Relaxed structures: W2MoS5Se

In a sheet of W2MoS5Se, every Mo atom was replaced by Nb, Sn, Ta or Re. Each began in the structure of W2MoS5Se, and the atoms and the in-plane lattice relaxed within its symmetry.

A sheet of W2MoS5Se, relaxed in PBE (VASP):
9
Lattice="8.4824 -0.0001 0 -0.6072 3.1518 0 0 0 16.307" pbc="T T F"
S 3.647 0.703 6.509
S 0.615 1.753 6.499
S 6.066 2.803 6.552
W 1.834 0.353 8.06
W 7.299 1.406 8.087
Mo 4.224 2.448 8.085
S 3.619 0.697 9.634
S 0.643 1.758 9.63
Se 6.061 2.802 9.816

A sheet of W2NbS5Se, relaxed in PBE (VASP):
9
Lattice="8.6685 0.003 0 -0.6194 3.2149 0 0 0 16.3382" pbc="T T F"
S 3.674 0.708 6.515
S 0.636 1.79 6.534
S 6.247 2.871 6.597
W 1.855 0.357 8.074
W 7.497 1.444 8.102
Nb 4.294 2.494 8.085
S 3.658 0.705 9.643
S 0.663 1.795 9.624
Se 6.237 2.869 9.811

A sheet of W2SnS5Se, relaxed in PBE (VASP):
9
Lattice="9.1933 0.0736 0 -0.6307 3.2736 0 0 0 16.3428" pbc="T T F"
S 3.681 0.709 6.528
S 0.718 1.836 6.493
S 6.835 3.015 6.607
W 1.831 0.353 8.08
W 8.163 1.573 8.085
Sn 4.569 2.578 8.112
S 3.644 0.702 9.67
S 0.725 1.837 9.662
Se 6.822 3.012 9.768

A sheet of W2TaS5Se, relaxed in PBE (VASP):
9
Lattice="8.6616 0.0019 0 -0.6193 3.2144 0 0 0 16.3382" pbc="T T F"
S 3.679 0.709 6.514
S 0.632 1.789 6.532
S 6.236 2.868 6.595
W 1.848 0.356 8.073
W 7.49 1.443 8.103
Ta 4.293 2.494 8.084
S 3.661 0.705 9.644
S 0.661 1.794 9.625
Se 6.23 2.867 9.814

A sheet of W2ReS5Se, spin-polarized, relaxed in PBE (VASP):
9
Lattice="8.4509 -0.0339 0 -0.6175 3.2051 0 0 0 16.3154" pbc="T T F"
S 3.648 0.703 6.534
S 0.612 1.78 6.506
S 6.02 2.822 6.582
W 1.812 0.349 8.062
W 7.274 1.401 8.088
Re 4.179 2.467 8.08
S 3.62 0.697 9.612
S 0.639 1.785 9.627
Se 6.019 2.822 9.796
